Relaxed structures: LaY4LuO9

In LaY4LuO9, every Lu atom was replaced by Al or Sc. Each began in the structure of LaY4LuO9, and the atoms and the lattice relaxed within its symmetry.

LaY4LuO9 (Cm), relaxed in PBEsol (VASP):
{"group": "Cm", "cell": {"a": 13.84, "b": 3.507, "c": 8.62, "beta": 98.97}, "sites": [["La", "2a", 0.4604, 0.5, 0.1906], ["Lu", "2a", 0.1921, 0.5, 0.1398], ["O", "2a", 0.0329, 0.5, 0.6641], ["O", "2a", 0.1349, 0, 0.287], ["O", "2a", 0.1691, 0, 0.9777], ["O", "2a", 0.2092, 0, 0.6213], ["O", "2a", 0.3056, 0.5, 0.3619], ["O", "2a", 0.3155, 0.5, 0.0171], ["O", "2a", 0.3709, 0.5, 0.7088], ["O", "2a", 0.4815, 0, 0.3628], ["O", "2a", 0.487, 0, 0.9875], ["Y", "2a", 0.0304, 0, 0.8152], ["Y", "2a", 0.1379, 0.5, 0.4909], ["Y", "2a", 0.305, 0, 0.8592], ["Y", "2a", 0.3675, 0, 0.516]]}

LaY4AlO9 (Cm), relaxed in PBEsol (VASP):
{"group": "Cm", "cell": {"a": 13.552, "b": 3.522, "c": 9.038, "beta": 110.1}, "sites": [["Al", "2a", 0.2674, 0, 0.9028], ["La", "2a", 0.4835, 0.5, 0.8152], ["O", "2a", 0.0022, 0.5, 0.0371], ["O", "2a", 0.0066, 0.5, 0.3582], ["O", "2a", 0.0152, 0.5, 0.673], ["O", "2a", 0.1687, 0, 0.3268], ["O", "2a", 0.1757, 0, 0.0028], ["O", "2a", 0.1989, 0, 0.7003], ["O", "2a", 0.3259, 0.5, 0.9461], ["O", "2a", 0.3333, 0.5, 0.5853], ["O", "2a", 0.3427, 0.5, 0.2851], ["Y", "2a", 0.1592, 0.5, 0.5529], ["Y", "2a", 0.1781, 0.5, 0.16], ["Y", "2a", 0.3705, 0, 0.4555], ["Y", "2a", 0.4722, 0.5, 0.1991]]}
